Relaxed structures: NbTi3Si4

One point defect at a time was put into NbTi3Si4: Si vacancy (site 1 of 2); Si-on-Ti antisite (site 2 of 3); Nb vacancy. The perfect cell has 32 atoms. Its lattice was held, and the atoms relaxed.

NbTi3Si4 (Pmmm), relaxed in PBE (VASP):
{"group": "Pmmm", "cell": {"a": 3.59, "b": 4.388, "c": 7.591}, "sites": [["Nb", "1c", 0, 0, 0.5], ["Si", "2r", 0, 0.5, 0.2488], ["Si", "2s", 0.5, 0, 0.2452], ["Ti", "1a", 0, 0, 0], ["Ti", "1f", 0.5, 0.5, 0], ["Ti", "1h", 0.5, 0.5, 0.5]]}

A neutral Si vacancy (site 1 of 2) in NbTi3Si4 (Pmmm), 32-atom cell, relaxed in PBE (VASP):
{"group": "Fmm2", "cell": {"a": 8.776, "b": 14.36, "c": 15.183}, "sites": [["Nb", "8b", 0.25, 0.25, 0.0316], ["Nb", "8d", 0.2459, 0, 0.0178], ["Si", "4a", 0, 0, 0.1478], ["Si", "4a", 0, 0, 0.3995], ["Si", "4a", 0, 0, 0.6547], ["Si", "8c", 0, 0.2487, 0.4002], ["Si", "8c", 0, 0.2494, 0.6513], ["Si", "16e", 0.2468, 0.1315, 0.8983], ["Si", "16e", 0.2483, 0.1185, 0.6527], ["Ti", "8b", 0.25, 0.25, 0.2686], ["Ti", "8c", 0, 0.1229, 0.5248], ["Ti", "8c", 0, 0.1243, 0.2754], ["Ti", "8c", 0, 0.1257, 0.7796], ["Ti", "8c", 0, 0.126, 0.0215], ["Ti", "8d", 0.2488, 0, 0.7826]]}

A neutral Si-on-Ti antisite (site 2 of 3) in NbTi3Si4 (Pmmm), 32-atom cell, relaxed in PBE (VASP):
{"group": "Fmmm", "cell": {"a": 8.776, "b": 14.36, "c": 15.183}, "sites": [["Nb", "16k", 0.25, 0.1249, 0.25], ["Si", "4b", 0, 0, 0.5], ["Si", "16j", 0.25, 0.25, 0.1198], ["Si", "16m", 0, 0.1243, 0.1255], ["Si", "16m", 0, 0.1278, 0.3758], ["Si", "16n", 0.2189, 0, 0.1261], ["Ti", "4a", 0, 0, 0], ["Ti", "8c", 0, 0.25, 0.25], ["Ti", "8h", 0, 0.2401, 0], ["Ti", "8i", 0, 0, 0.2523], ["Ti", "16o", 0.2306, 0.1197, 0.5]]}

A neutral Nb vacancy in NbTi3Si4 (Pmmm), 32-atom cell, relaxed in PBE (VASP):
{"group": "Fmm2", "cell": {"a": 14.36, "b": 15.183, "c": 8.776}, "sites": [["Nb", "4a", 0, 0, 0.2718], ["Nb", "8d", 0.2475, 0, 0.2733], ["Si", "8c", 0, 0.1262, 0.0208], ["Si", "8c", 0, 0.1267, 0.5334], ["Si", "16e", 0.1198, 0.1249, 0.7746], ["Si", "16e", 0.1258, 0.1265, 0.2808], ["Si", "16e", 0.2497, 0.1243, 0.5262], ["Ti", "8b", 0.25, 0.25, 0.2753], ["Ti", "8c", 0, 0.2448, 0.2759], ["Ti", "8d", 0.1226, 0, 0.535], ["Ti", "8d", 0.1239, 0, 0.0117], ["Ti", "16e", 0.1252, 0.2496, 0.0256]]}
